Relaxed structures: Ga5AlN6

Biaxial strain was applied to Ga5AlN6 in the (0001) plane. Positive strain is tensile. The atoms and the rest of the lattice relaxed, so that the only stress is the imposed one.

Ga5AlN6 (P3m1), -2.4% biaxial strain in the (0001) plane, relaxed in PBEsol (VASP):
{"group": "P3m1", "cell": {"a": 3.094, "c": 15.647}, "sites": [["Al", "1a", 0, 0, 0.5001], ["Ga", "1a", 0, 0, 0.1686], ["Ga", "1a", 0, 0, 0.8329], ["Ga", "1c", "2/3", "1/3", 0.0008], ["Ga", "1c", "2/3", "1/3", 0.3366], ["Ga", "1c", "2/3", "1/3", 0.6651], ["N", "1a", 0, 0, 0.2927], ["N", "1a", 0, 0, 0.6208], ["N", "1a", 0, 0, 0.9571], ["N", "1c", "2/3", "1/3", 0.1249], ["N", "1c", "2/3", "1/3", 0.4612], ["N", "1c", "2/3", "1/3", 0.7892]]}

Ga5AlN6 (P3m1), -1.2% biaxial strain in the (0001) plane, relaxed in PBEsol (VASP):
{"group": "P3m1", "cell": {"a": 3.132, "c": 15.555}, "sites": [["Al", "1a", 0, 0, 0.4997], ["Ga", "1a", 0, 0, 0.168], ["Ga", "1a", 0, 0, 0.8323], ["Ga", "1c", "2/3", "1/3", 0.0002], ["Ga", "1c", "2/3", "1/3", 0.3361], ["Ga", "1c", "2/3", "1/3", 0.6645], ["N", "1a", 0, 0, 0.2933], ["N", "1a", 0, 0, 0.6213], ["N", "1a", 0, 0, 0.9576], ["N", "1c", "2/3", "1/3", 0.1255], ["N", "1c", "2/3", "1/3", 0.4617], ["N", "1c", "2/3", "1/3", 0.7898]]}

Ga5AlN6 (P3m1), +1.2% biaxial strain in the (0001) plane, relaxed in PBEsol (VASP):
{"group": "P3m1", "cell": {"a": 3.208, "c": 15.374}, "sites": [["Al", "1a", 0, 0, 0.4988], ["Ga", "1a", 0, 0, 0.167], ["Ga", "1a", 0, 0, 0.8313], ["Ga", "1c", "2/3", "1/3", 0.3351], ["Ga", "1c", "2/3", "1/3", 0.6635], ["Ga", "1c", "2/3", "1/3", 0.9992], ["N", "1a", 0, 0, 0.2944], ["N", "1a", 0, 0, 0.6223], ["N", "1a", 0, 0, 0.9586], ["N", "1c", "2/3", "1/3", 0.1265], ["N", "1c", "2/3", "1/3", 0.4626], ["N", "1c", "2/3", "1/3", 0.7908]]}
